Relaxed structures: SnSiC2

In SnSiC2, every Sn atom was replaced by Ge or Pb. Each began in the structure of SnSiC2, and the atoms and the lattice relaxed within its symmetry.

GeSiC2 (P3m1), relaxed in PBEsol (VASP):
{"group": "P3m1", "cell": {"a": 3.155, "c": 15.463}, "sites": [["C", "1a", 0, 0, 0.0064], ["C", "1a", 0, 0, 0.5017], ["C", "1b", "1/3", "2/3", 0.1672], ["C", "1b", "1/3", "2/3", 0.6618], ["C", "1c", "2/3", "1/3", 0.3286], ["C", "1c", "2/3", "1/3", 0.8346], ["Ge", "1b", "1/3", "2/3", 0.7905], ["Ge", "1c", "2/3", "1/3", 0.4571], ["Ge", "1c", "2/3", "1/3", 0.9619], ["Si", "1a", 0, 0, 0.1277], ["Si", "1a", 0, 0, 0.6231], ["Si", "1b", "1/3", "2/3", 0.2896]]}

PbSiC2 (P3m1), relaxed in PBEsol (VASP):
{"group": "P3m1", "cell": {"a": 3.391, "c": 16.886}, "sites": [["C", "1a", 0, 0, 0.0275], ["C", "1a", 0, 0, 0.507], ["C", "1b", "1/3", "2/3", 0.1711], ["C", "1b", "1/3", "2/3", 0.6474], ["C", "1c", "2/3", "1/3", 0.3148], ["C", "1c", "2/3", "1/3", 0.8403], ["Pb", "1b", "1/3", "2/3", 0.7844], ["Pb", "1c", "2/3", "1/3", 0.451], ["Pb", "1c", "2/3", "1/3", 0.9717], ["Si", "1a", 0, 0, 0.1362], ["Si", "1a", 0, 0, 0.6159], ["Si", "1b", "1/3", "2/3", 0.2827]]}

GeSiC2 (P3m1), held on the lattice of SnSiC2, relaxed in PBEsol (VASP):
{"group": "P3m1", "cell": {"a": 3.327, "c": 16.384}, "sites": [["C", "1a", 0, 0, 0.0068], ["C", "1a", 0, 0, 0.5019], ["C", "1b", "1/3", "2/3", 0.1673], ["C", "1b", "1/3", "2/3", 0.6614], ["C", "1c", "2/3", "1/3", 0.3281], ["C", "1c", "2/3", "1/3", 0.8346], ["Ge", "1b", "1/3", "2/3", 0.791], ["Ge", "1c", "2/3", "1/3", 0.4575], ["Ge", "1c", "2/3", "1/3", 0.9625], ["Si", "1a", 0, 0, 0.1274], ["Si", "1a", 0, 0, 0.6225], ["Si", "1b", "1/3", "2/3", 0.2891]]}
